Relaxed structures: KLiTa2O6

One point defect at a time was put into KLiTa2O6: O vacancy (4-fold site); Ta vacancy (site 1 of 2); Ta vacancy (site 2 of 2). The perfect cell has 30 atoms. Its lattice was held, and the atoms relaxed.

KLiTa2O6 (R3), relaxed in r2SCAN:
{"group": "R3", "cell": {"a": 5.55, "c": 13.913}, "sites": [["K", "3a", 0, 0, 0.7446], ["Li", "3a", 0, 0, 0.2977], ["O", "9b", 0.1195, 0.7851, 0.5701], ["O", "9b", 0.1506, 0.3434, 0.0655], ["Ta", "3a", 0, 0, 0.4992], ["Ta", "3a", 0, 0, 0.9952]]}

A neutral O vacancy (4-fold site) in KLiTa2O6 (R3), 30-atom cell, spin-polarized, relaxed in r2SCAN:
29
Lattice="2.7749 -4.8063 0 2.7749 4.8063 0 0 0 13.9126" pbc="T T T"
Ta 5.543 0.006 0.094
Li 3.422 2.017 0.616
O 1.275 -0.947 1.331
O 4.095 -0.867 1.279
O 2.623 -3.26 1.407
Ta 2.77 -1.6 2.376
O 2.724 0.08 3.543
K 2.767 -4.77 3.569
O 4.136 -2.245 3.794
O 1.441 -2.255 3.922
Ta 2.767 1.571 4.685
Li 2.897 -1.294 5.225
O 4.046 0.522 5.881
O 1.336 0.733 5.892
Ta 2.741 -4.697 7.114
O 2.7 -3.182 8.208
K 2.732 1.55 8.207
O 1.302 -0.792 8.269
O 4.196 -0.825 8.303
Ta 2.74 -1.566 9.421
Li 2.732 3.938 9.911
O 4.15 -2.348 10.56
O 2.763 0.029 10.555
O 4.07 2.508 10.558
Ta 2.74 1.594 11.707
K 2.792 -1.571 12.816
O 2.752 3.185 12.947
O 1.374 0.818 12.952
O 4.116 0.859 12.966

A neutral O vacancy (4-fold site) in KLiTa2O6 (R3), 30-atom cell, spin-polarized, relaxed in PBEsol:
29
Lattice="2.7692 -4.7964 0 2.7692 4.7964 0 0 0 13.8845" pbc="T T T"
Ta 5.527 0.004 0.102
Li 3.411 2.007 0.614
O 1.269 -0.948 1.332
O 4.084 -0.865 1.274
O 2.617 -3.261 1.411
Ta 2.761 -1.602 2.379
O 2.715 0.085 3.528
K 2.764 -4.764 3.562
O 4.135 -2.23 3.783
O 1.448 -2.242 3.924
Ta 2.764 1.562 4.675
Li 2.899 -1.309 5.224
O 4.04 0.513 5.858
O 1.335 0.754 5.879
Ta 2.736 -4.684 7.099
O 2.695 -3.181 8.203
O 1.306 -0.798 8.232
K 2.728 1.547 8.193
O 4.187 -0.825 8.275
Ta 2.733 -1.559 9.401
Li 2.722 3.929 9.898
O 4.14 -2.335 10.541
O 2.751 0.033 10.529
O 4.06 2.504 10.535
Ta 2.731 1.593 11.689
K 2.785 -1.566 12.787
O 1.371 0.817 12.927
O 4.109 0.857 12.937
O 2.744 3.179 12.919

A neutral Ta vacancy (site 1 of 2) in KLiTa2O6 (R3), 30-atom cell, spin-polarized, relaxed in r2SCAN:
29
Lattice="2.7749 -4.8063 0 2.7749 4.8063 0 0 0 13.9126" pbc="T T T"
Li 2.653 1.682 0.771
O 3.667 -2.732 1.446
O 1.02 -1.669 1.584
O 3.336 0.012 1.582
Ta 2.754 -1.591 2.488
K 5.471 0.084 3.241
O 2.49 0.086 3.747
O 4.149 2.353 3.682
O 4.02 -2.094 4.044
Ta 2.674 1.696 4.773
Li 2.43 -1.291 5.32
O 4.128 0.58 5.848
O 3.239 3.184 6.014
O 1.409 0.929 6.081
Ta 5.514 -0.007 6.953
O 4.214 -0.99 8.138
K 2.792 1.581 8.132
O 2.584 -3.284 8.274
O 1.39 -0.66 8.432
Ta 2.786 -1.626 9.274
Li 2.854 -4.637 9.833
O 1.233 1.912 10.427
O 3.393 -0.132 10.492
O 1.342 -2.131 10.603
Ta 2.837 1.492 11.373
O 1.767 0.716 12.893
O 2.678 2.719 12.941
K 2.8 -1.757 13.005
O 3.93 0.916 12.994

A neutral Ta vacancy (site 1 of 2) in KLiTa2O6 (R3), 30-atom cell, spin-polarized, relaxed in PBEsol:
29
Lattice="2.7692 -4.7964 0 2.7692 4.7964 0 0 0 13.8845" pbc="T T T"
Li 2.689 1.664 0.79
O 3.694 -2.742 1.435
O 1.044 -1.713 1.608
O 3.333 -0.002 1.565
Ta 2.759 -1.574 2.456
K 5.464 0.087 3.168
O 2.474 0.095 3.73
O 4.15 2.362 3.695
O 4.006 -2.079 4.039
Ta 2.661 1.701 4.767
Li 2.424 -1.288 5.3
O 4.118 0.585 5.826
O 3.234 3.171 6.019
O 1.41 0.92 6.074
Ta 5.494 -0.009 6.945
O 4.184 -0.988 8.105
K 2.773 1.579 8.113
O 2.562 -3.271 8.257
O 1.362 -0.651 8.434
Ta 2.768 -1.619 9.262
Li 2.819 -4.621 9.827
O 1.232 1.918 10.397
O 3.415 -0.121 10.458
O 1.351 -2.108 10.611
Ta 2.832 1.488 11.347
O 1.754 0.709 12.846
O 2.671 2.7 12.929
K 2.794 -1.753 12.997
O 3.91 0.912 12.972
